ErFe5Sn (Pnma)

The starting structure is that of PrCu5In (Pnma), with Pr replaced by Er, Cu replaced by Fe, and In replaced by Sn.

Method
VASP relaxed the atoms and the lattice in PBE, with PBE PAW potentials (Fe_pv, Sn_d, Er_3), a 520 eV cutoff, Gaussian smearing of 0.1 eV and 3×5×3 k-points along the computed cell's own vectors. The spins are collinear and spin–orbit coupling is left out, so no moment has an orbital part. An atom's moment is the part within a sphere round it, so the atoms' moments needn't add up to the cell's. In a test, such moments on V to Ni lay typically 0.2 to 0.4 μB from measured ordered moments.

Computing times, on virtual CPUs of a shared server
Method | k-points | Work | Runs | Total CPU time
PBE (VASP) | 3×5×3 | 1 cell of 28 atoms, relaxed | 2 | 3.4 h
A total includes any relaxation, mostly from another method's geometry, and further runs for band edges, spin states, other properties or references, whose cells and meshes can differ.

The 4f electrons of Er are frozen in the core, as in Er³⁺, so no computed moment includes theirs. By Hund's rules the free ion has 9 μB, from spin and orbit together, and a crystal's field can lower that. The PBE formation energy is against the pure elements, each relaxed by the same method, and has no fitted corrections. In a test on known compounds, such values lay typically 0.05 eV per atom from measured enthalpies, and over 0.18 in one case of ten. It doesn't show whether the crystal is stable against other compounds.

Structure
The crystal is orthorhombic (Pnma). Its 28-atom cell in extended XYZ format, in Å:
28
Lattice="8.1238 0 0 0 4.9629 0 0 0 10.3588" pbc="T T T"
Fe 2.486 1.241 2.564
Fe 5.638 3.722 7.795
Fe 1.576 3.722 7.744
Fe 6.548 1.241 2.615
Fe 0.51 4.959 3.277
Fe 7.613 0.004 7.082
Fe 3.552 0.004 8.457
Fe 7.613 2.477 7.082
Fe 4.572 4.959 1.902
Fe 0.51 2.485 3.277
Fe 4.572 2.485 1.902
Fe 3.552 2.477 8.457
Fe 0.482 1.241 1.19
Fe 7.642 3.722 9.169
Fe 3.58 3.722 6.369
Fe 4.544 1.241 3.99
Fe 3.397 1.241 0.214
Fe 4.726 3.722 10.145
Fe 0.664 3.722 5.393
Fe 7.459 1.241 4.966
Sn 1.131 1.241 8.939
Sn 6.993 3.722 1.42
Sn 2.931 3.722 3.76
Sn 5.193 1.241 6.599
Er 2.084 1.241 5.823
Er 6.04 3.722 4.536
Er 1.978 3.722 0.643
Er 6.146 1.241 9.716

Spin moments in μB, without the 4f electrons of Er, in the same order of atoms:
PBE: 2.17 2.17 2.17 2.17 2.01 2.01 2.01 2.01 2.01 2.01 2.01 2.01 2.13 2.13 2.13 2.13 2.21 2.21 2.21 2.21 −0.11 −0.11 −0.11 −0.11 −0.35 −0.35 −0.35 −0.35

Results
Property | Method and value
Net spin moment of the 28-atom cell, without the 4f electrons of Er | PBE gives 39.85 μB
Formation energy | PBE gives −0.107 eV/atom
Volume | PBE gives 14.92 Å³ per atom

In PBE the state given has antiparallel spins that don't cancel, and no gap or one of under 0.1 eV. Its spins started with sizes of 3 μB on Fe. The crystal was relaxed from a start with parallel spins. No other order was tried, so the true one is left open. The relaxation kept the symmetry of the atoms and their starting spins. Any distortions of under 0.02 Å were then averaged out.